Relaxed structures: Sr2CoNbO6

One point defect at a time was put into Sr2CoNbO6: Nb-on-Co antisite; Sr vacancy; Li interstitial. The perfect cell has 40 atoms. Its lattice was held, and the atoms relaxed.

A neutral Nb-on-Co antisite in Sr2CoNbO6 (Fm-3m), 40-atom cell, spin-polarized, relaxed in r2SCAN (doubtful: the cells may be in different spin or electronic states, so their differences needn't come from the stated change):
{"group": "R-3", "cell": {"a": 10.977, "c": 13.444}, "sites": [["Co", "9d", 0, 0.5, 0.5], ["Nb", "3a", 0, 0, 0], ["Nb", "3b", 0, 0, 0.5], ["Nb", "9e", 0, 0.5, 0], ["O", "18f", 0.007, 0.2326, 0.739], ["O", "18f", 0.0149, 0.2781, 0.2398], ["O", "18f", 0.0436, 0.162, 0.4165], ["O", "18f", 0.079, 0.9121, 0.9165], ["Sr", "6c", 0, 0, 0.2456], ["Sr", "18f", 0.0151, 0.5103, 0.7489]]}

A neutral Nb-on-Co antisite in Sr2CoNbO6 (Fm-3m), 40-atom cell, spin-polarized, relaxed in PBEsol (doubtful):
{"group": "R-3", "cell": {"a": 10.911, "c": 13.363}, "sites": [["Co", "9d", 0, 0.5, 0.5], ["Nb", "3a", 0, 0, 0], ["Nb", "3b", 0, 0, 0.5], ["Nb", "9e", 0, 0.5, 0], ["O", "18f", 0.0092, 0.2373, 0.7416], ["O", "18f", 0.0093, 0.2712, 0.2399], ["O", "18f", 0.0473, 0.1632, 0.4165], ["O", "18f", 0.0816, 0.9124, 0.9155], ["Sr", "6c", 0, 0, 0.2438], ["Sr", "18f", 0.0153, 0.5096, 0.7481]]}

A neutral Nb-on-Co antisite in Sr2CoNbO6 (Fm-3m), 40-atom cell, spin-polarized, relaxed in r2SCAN+rVV10 (doubtful: the cells may be in different spin or electronic states, so their differences needn't come from the stated change):
{"group": "R-3", "cell": {"a": 10.945, "c": 13.405}, "sites": [["Co", "9d", 0, 0.5, 0.5], ["Nb", "3a", 0, 0, 0], ["Nb", "3b", 0, 0, 0.5], ["Nb", "9e", 0, 0.5, 0], ["O", "18f", 0.0075, 0.2325, 0.7389], ["O", "18f", 0.0149, 0.2783, 0.2395], ["O", "18f", 0.0431, 0.162, 0.4164], ["O", "18f", 0.079, 0.912, 0.9164], ["Sr", "6c", 0, 0, 0.2457], ["Sr", "18f", 0.0152, 0.5103, 0.7489]]}

A neutral Sr vacancy in Sr2CoNbO6 (Fm-3m), 40-atom cell, spin-polarized, relaxed in r2SCAN+rVV10 (doubtful: the cells may be in different spin or electronic states, so their differences needn't come from the stated change):
{"group": "P-43m", "cell": {"a": 7.74}, "sites": [["Co", "4e", 0.2548, 0.2548, 0.2548], ["Nb", "4e", 0.2405, 0.2405, 0.7595], ["O", "12i", 0.0045, 0.2569, 0.2569], ["O", "12i", 0.2512, 0.2512, 0.5004], ["Sr", "1b", 0.5, 0.5, 0.5], ["Sr", "3c", 0, 0.5, 0.5], ["Sr", "3d", 0, 0, 0.5]]}

A neutral Li interstitial in Sr2CoNbO6 (Fm-3m), 40-atom cell, spin-polarized, relaxed in r2SCAN (doubtful: the cells may be in different spin or electronic states, so their differences needn't come from the stated change):
{"group": "P-1", "cell": {"a": 7.762, "b": 7.762, "c": 7.762, "alpha": 90.0, "beta": 90.0, "gamma": 90.0}, "sites": [["Co", "2i", 0.0002, 0.751, 0.2514], ["Co", "2i", 0.498, 0.7497, 0.7514], ["Li", "1e", 0.5, 0.5, 0], ["Nb", "2i", 0.0029, 0.2442, 0.2565], ["Nb", "2i", 0.4993, 0.7517, 0.2509], ["O", "2i", 0.0149, 0.5023, 0.7469], ["O", "2i", 0.0238, 0.7499, 0.9982], ["O", "2i", 0.0241, 0.999, 0.2498], ["O", "2i", 0.0369, 0.2477, 0.5014], ["O", "2i", 0.2473, 0.7702, 0.7184], ["O", "2i", 0.2512, 0.7299, 0.2849], ["O", "2i", 0.2527, 0.228, 0.7825], ["O", "2i", 0.2548, 0.2687, 0.2183], ["O", "2i", 0.4553, 0.735, 0.0019], ["O", "2i", 0.4701, 0.5004, 0.7576], ["O", "2i", 0.4711, 0.25, 0.5005], ["O", "2i", 0.4796, 0.0011, 0.2408], ["Sr", "2i", 0.208, 0.4961, 0.9978], ["Sr", "2i", 0.2486, 0.9951, 0.9995], ["Sr", "2i", 0.2511, 0.4987, 0.5028], ["Sr", "2i", 0.2538, 0.9999, 0.4974]]}

A neutral Li interstitial in Sr2CoNbO6 (Fm-3m), 40-atom cell, spin-polarized, relaxed in PBEsol (doubtful):
{"group": "P-1", "cell": {"a": 7.715, "b": 7.715, "c": 7.715, "alpha": 90.0, "beta": 90.0, "gamma": 90.0}, "sites": [["Co", "2i", 0.2495, 0.7495, 0.0004], ["Co", "2i", 0.25, 0.2499, 0.5009], ["Li", "1f", 0.5, 0, 0.5], ["Nb", "2i", 0.2435, 0.2565, 0.0008], ["Nb", "2i", 0.2481, 0.7482, 0.5007], ["O", "2i", 0.0048, 0.2469, 0.4965], ["O", "2i", 0.0066, 0.7486, 0.9961], ["O", "2i", 0.2455, 0.2675, 0.7469], ["O", "2i", 0.246, 0.7671, 0.2463], ["O", "2i", 0.249, 0.9973, 0.9858], ["O", "2i", 0.2492, 0.5062, 0.0177], ["O", "2i", 0.2506, 0.4955, 0.4839], ["O", "2i", 0.2532, 0.7323, 0.7546], ["O", "2i", 0.2533, 0.2335, 0.2543], ["O", "2i", 0.2581, 0.0045, 0.5205], ["O", "2i", 0.4952, 0.2443, 0.505], ["O", "2i", 0.497, 0.7492, 0.003], ["Sr", "2i", 0.0001, 0.5001, 0.253], ["Sr", "2i", 0.0014, 0.0001, 0.7504], ["Sr", "2i", 0.4963, 0.9996, 0.207], ["Sr", "2i", 0.4998, 0.4996, 0.7499]]}

A neutral Li interstitial in Sr2CoNbO6 (Fm-3m), 40-atom cell, spin-polarized, relaxed in r2SCAN+rVV10 (doubtful: the cells may be in different spin or electronic states, so their differences needn't come from the stated change):
{"group": "P-1", "cell": {"a": 7.74, "b": 7.74, "c": 7.74, "alpha": 90.0, "beta": 90.0, "gamma": 90.0}, "sites": [["Co", "2i", 0.0002, 0.7509, 0.2513], ["Co", "2i", 0.4981, 0.7495, 0.7515], ["Li", "1e", 0.5, 0.5, 0], ["Nb", "2i", 0.0027, 0.2442, 0.2564], ["Nb", "2i", 0.4995, 0.7517, 0.2511], ["O", "2i", 0.0159, 0.5021, 0.7467], ["O", "2i", 0.0234, 0.7501, 0.9985], ["O", "2i", 0.0258, 0.9986, 0.2497], ["O", "2i", 0.0364, 0.2476, 0.5018], ["O", "2i", 0.2476, 0.7714, 0.7191], ["O", "2i", 0.251, 0.7283, 0.2841], ["O", "2i", 0.2522, 0.2266, 0.7817], ["O", "2i", 0.2551, 0.2702, 0.2188], ["O", "2i", 0.4558, 0.7356, 0.0016], ["O", "2i", 0.468, 0.5004, 0.7581], ["O", "2i", 0.4717, 0.2507, 0.5001], ["O", "2i", 0.4785, 0.0014, 0.2414], ["Sr", "2i", 0.2084, 0.4967, 0.9979], ["Sr", "2i", 0.2488, 0.9952, 0.9995], ["Sr", "2i", 0.2509, 0.4986, 0.5028], ["Sr", "2i", 0.2539, 0.0001, 0.4974]]}
